Relaxed structures: Sc3Co8Sn

In Sc3Co8Sn, one Co atom in 24 (site 1 of 4) was replaced by Fe, Zn or Ru. All runs used one cell of 36 atoms, in which the atoms and the lattice relaxed.

Sc3Co8Sn (P3m1), spin-polarized, relaxed in r2SCAN:
{"group": "P3m1", "cell": {"a": 4.85, "c": 8.109}, "sites": [["Co", "1b", "1/3", "2/3", 0.0586], ["Co", "1b", "1/3", "2/3", 0.5681], ["Co", "3d", 0.1654, 0.3308, 0.3148], ["Co", "3d", 0.5017, 0.0035, 0.8106], ["Sc", "1a", 0, 0, 0.0034], ["Sc", "1a", 0, 0, 0.6251], ["Sc", "1c", "2/3", "1/3", 0.4903], ["Sn", "1c", "2/3", "1/3", 0.1219]]}

Sc3Co8Sn (P3m1), spin-polarized, relaxed in PBEsol:
{"group": "P3m1", "cell": {"a": 4.772, "c": 7.908}, "sites": [["Co", "1b", "1/3", "2/3", 0.0641], ["Co", "1b", "1/3", "2/3", 0.568], ["Co", "3d", 0.1648, 0.3296, 0.3133], ["Co", "3d", 0.5026, 0.0053, 0.8108], ["Sc", "1a", 0, 0, 0.6275], ["Sc", "1a", 0, 0, 0.9993], ["Sc", "1c", "2/3", "1/3", 0.4893], ["Sn", "1c", "2/3", "1/3", 0.1229]]}

Fe substituting for Co (site 1 of 4) in Sc3Co8Sn (P3m1), 1 in 24, spin-polarized, relaxed in r2SCAN:
{"group": "P31m", "cell": {"a": 8.457, "c": 8.017}, "sites": [["Co", "1a", 0, 0, 0.0583], ["Co", "2b", "1/3", "2/3", 0.0589], ["Co", "2b", "1/3", "2/3", 0.5686], ["Co", "3c", 0, 0.1695, 0.3152], ["Co", "3c", 0, 0.8279, 0.8094], ["Co", "6d", 0.1636, 0.6658, 0.8111], ["Co", "6d", 0.1646, 0.4981, 0.3143], ["Fe", "1a", 0, 0, 0.5713], ["Sc", "3c", 0, 0.3327, 0.0044], ["Sc", "3c", 0, 0.3351, 0.6245], ["Sc", "3c", 0, 0.6656, 0.4907], ["Sn", "3c", 0, 0.6671, 0.1204]]}

Fe substituting for Co (site 1 of 4) in Sc3Co8Sn (P3m1), 1 in 24, spin-polarized, relaxed in PBEsol:
{"group": "P31m", "cell": {"a": 8.294, "c": 7.876}, "sites": [["Co", "1a", 0, 0, 0.0632], ["Co", "2b", "1/3", "2/3", 0.0639], ["Co", "2b", "1/3", "2/3", 0.568], ["Co", "3c", 0, 0.1705, 0.8094], ["Co", "3c", 0, 0.8308, 0.3146], ["Co", "6d", 0.1641, 0.4974, 0.8111], ["Co", "6d", 0.1648, 0.6665, 0.313], ["Fe", "1a", 0, 0, 0.5691], ["Sc", "3c", 0, 0.3348, 0.4893], ["Sc", "3c", 0, 0.6649, 0.6277], ["Sc", "3c", 0, 0.6666, 0], ["Sn", "3c", 0, 0.3333, 0.1222]]}

Zn substituting for Co (site 1 of 4) in Sc3Co8Sn (P3m1), 1 in 24, spin-polarized, relaxed in r2SCAN:
{"group": "P31m", "cell": {"a": 8.418, "c": 8.14}, "sites": [["Co", "1a", 0, 0, 0.0576], ["Co", "2b", "1/3", "2/3", 0.0586], ["Co", "2b", "1/3", "2/3", 0.5682], ["Co", "3c", 0, 0.17, 0.8143], ["Co", "3c", 0, 0.8296, 0.3113], ["Co", "6d", 0.165, 0.4993, 0.8107], ["Co", "6d", 0.1658, 0.6671, 0.3144], ["Sc", "3c", 0, 0.3362, 0.4886], ["Sc", "3c", 0, 0.6639, 0.6283], ["Sc", "3c", 0, 0.6668, 0.003], ["Sn", "3c", 0, 0.3335, 0.1227], ["Zn", "1a", 0, 0, 0.5647]]}

Zn substituting for Co (site 1 of 4) in Sc3Co8Sn (P3m1), 1 in 24, spin-polarized, relaxed in PBEsol:
{"group": "P31m", "cell": {"a": 8.297, "c": 7.912}, "sites": [["Co", "1a", 0, 0, 0.9404], ["Co", "2b", "1/3", "2/3", 0.4313], ["Co", "2b", "1/3", "2/3", 0.9359], ["Co", "3c", 0, 0.1701, 0.6925], ["Co", "3c", 0, 0.8287, 0.1858], ["Co", "6d", 0.164, 0.6663, 0.1884], ["Co", "6d", 0.1645, 0.4985, 0.6859], ["Sc", "3c", 0, 0.3335, 0.9991], ["Sc", "3c", 0, 0.3369, 0.3696], ["Sc", "3c", 0, 0.6628, 0.5127], ["Sn", "3c", 0, 0.6659, 0.8775], ["Zn", "1a", 0, 0, 0.4366]]}

Ru substituting for Co (site 1 of 4) in Sc3Co8Sn (P3m1), 1 in 24, spin-polarized, relaxed in r2SCAN:
{"group": "P31m", "cell": {"a": 8.423, "c": 8.134}, "sites": [["Co", "1a", 0, 0, 0.0608], ["Co", "2b", "1/3", "2/3", 0.0584], ["Co", "2b", "1/3", "2/3", 0.5672], ["Co", "3c", 0, 0.1731, 0.8183], ["Co", "3c", 0, 0.8284, 0.3089], ["Co", "6d", 0.1658, 0.4995, 0.8108], ["Co", "6d", 0.1661, 0.6664, 0.3143], ["Ru", "1a", 0, 0, 0.5716], ["Sc", "3c", 0, 0.3325, 0.4904], ["Sc", "3c", 0, 0.6649, 0.002], ["Sc", "3c", 0, 0.6664, 0.6235], ["Sn", "3c", 0, 0.3332, 0.1224]]}

Ru substituting for Co (site 1 of 4) in Sc3Co8Sn (P3m1), 1 in 24, spin-polarized, relaxed in PBEsol:
{"group": "P31m", "cell": {"a": 8.274, "c": 7.96}, "sites": [["Co", "1a", 0, 0, 0.0641], ["Co", "2b", "1/3", "2/3", 0.064], ["Co", "2b", "1/3", "2/3", 0.568], ["Co", "3c", 0, 0.1713, 0.8166], ["Co", "3c", 0, 0.83, 0.3078], ["Co", "6d", 0.1641, 0.4981, 0.8112], ["Co", "6d", 0.1648, 0.6658, 0.3131], ["Ru", "1a", 0, 0, 0.5674], ["Sc", "3c", 0, 0.3342, 0.4887], ["Sc", "3c", 0, 0.6648, 0.6277], ["Sc", "3c", 0, 0.6663, 0.9989], ["Sn", "3c", 0, 0.3329, 0.1236]]}
